Relaxed structures: Cu3VS4

In Cu3VS4, every V atom was replaced by As, Nb or Ta. Each began in the structure of Cu3VS4, and the atoms and the lattice relaxed within its symmetry.

Cu3VS4 (P-43m), relaxed in PBEsol:
{"group": "P-43m", "cell": {"a": 5.317}, "sites": [["Cu", "3d", 0, 0, 0.5], ["S", "4e", 0.239, 0.239, 0.239], ["V", "1a", 0, 0, 0]]}

Cu3AsS4 (P-43m), unstable to distortion according to a learned potential, relaxed in PBEsol:
{"group": "P-43m", "cell": {"a": 5.146}, "sites": [["As", "1a", 0, 0, 0], ["Cu", "3d", 0, 0, 0.5], ["S", "4e", 0.2804, 0.2804, 0.2804]]}

Cu3NbS4 (P-43m), held on the lattice of Cu3VS4, relaxed in PBEsol:
{"group": "P-43m", "cell": {"a": 5.317}, "sites": [["Cu", "3d", 0, 0, 0.5], ["Nb", "1a", 0, 0, 0], ["S", "4e", 0.2506, 0.2506, 0.2506]]}
